Relaxed structures: Co3NiC2

Biaxial strain was applied to Co3NiC2 in the (001) plane. Positive strain is tensile. Indices refer to the conventional cell of the ordered crystal (Pm). The atoms and the rest of the lattice relaxed, so that the only stress is the imposed one.

Co3NiC2 (Pm), -2.4% biaxial strain in the (001) plane, relaxed in PBEsol (VASP):
{"group": "Pm", "cell": {"a": 4.189, "b": 2.774, "c": 4.507, "beta": 91.02}, "sites": [["C", "1a", 0.9916, 0, 0.0059], ["C", "1b", 0.5025, 0.5, 0.4951], ["Co", "1a", 0.256, 0, 0.3433], ["Co", "1a", 0.7453, 0, 0.6556], ["Co", "1b", 0.7589, 0.5, 0.1583], ["Ni", "1b", 0.2457, 0.5, 0.8418]]}

Co3NiC2 (Pm), -1.2% biaxial strain in the (001) plane, relaxed in PBEsol (VASP):
{"group": "Pm", "cell": {"a": 4.241, "b": 2.808, "c": 4.44, "beta": 91.04}, "sites": [["C", "1a", 0.9911, 0, 0.0067], ["C", "1b", 0.5029, 0.5, 0.4953], ["Co", "1a", 0.258, 0, 0.3447], ["Co", "1a", 0.7443, 0, 0.6538], ["Co", "1b", 0.7604, 0.5, 0.1565], ["Ni", "1b", 0.2433, 0.5, 0.843]]}

Co3NiC2 (Pm), +1.2% biaxial strain in the (001) plane, relaxed in PBEsol (VASP):
{"group": "Pm", "cell": {"a": 4.311, "b": 2.876, "c": 4.344, "beta": 91.09}, "sites": [["C", "1a", 0.0087, 0, 0.9899], ["C", "1b", 0.4961, 0.5, 0.5038], ["Co", "1a", 0.3477, 0, 0.2618], ["Co", "1a", 0.6496, 0, 0.7431], ["Co", "1b", 0.1525, 0.5, 0.7625], ["Ni", "1b", 0.8454, 0.5, 0.2389]]}

Co3NiC2 (Pm), +2.4% biaxial strain in the (001) plane, relaxed in PBEsol (VASP):
{"group": "Pm", "cell": {"a": 4.248, "b": 2.91, "c": 4.395, "beta": 91.13}, "sites": [["C", "1a", 0.01, 0, 0.9892], ["C", "1b", 0.4967, 0.5, 0.5045], ["Co", "1a", 0.3496, 0, 0.2635], ["Co", "1a", 0.6469, 0, 0.7431], ["Co", "1b", 0.1498, 0.5, 0.7629], ["Ni", "1b", 0.8469, 0.5, 0.2368]]}

Co3NiC2 (Pm), +2.4% biaxial strain in the (001) plane, other dimensions held, relaxed in PBEsol (VASP):
{"group": "Pm", "cell": {"a": 4.375, "b": 2.91, "c": 4.395, "beta": 91.08}, "sites": [["C", "1a", 0.0092, 0, 0.9894], ["C", "1b", 0.4958, 0.5, 0.504], ["Co", "1a", 0.3426, 0, 0.2671], ["Co", "1a", 0.6544, 0, 0.7377], ["Co", "1b", 0.1577, 0.5, 0.7684], ["Ni", "1b", 0.8404, 0.5, 0.2334]]}
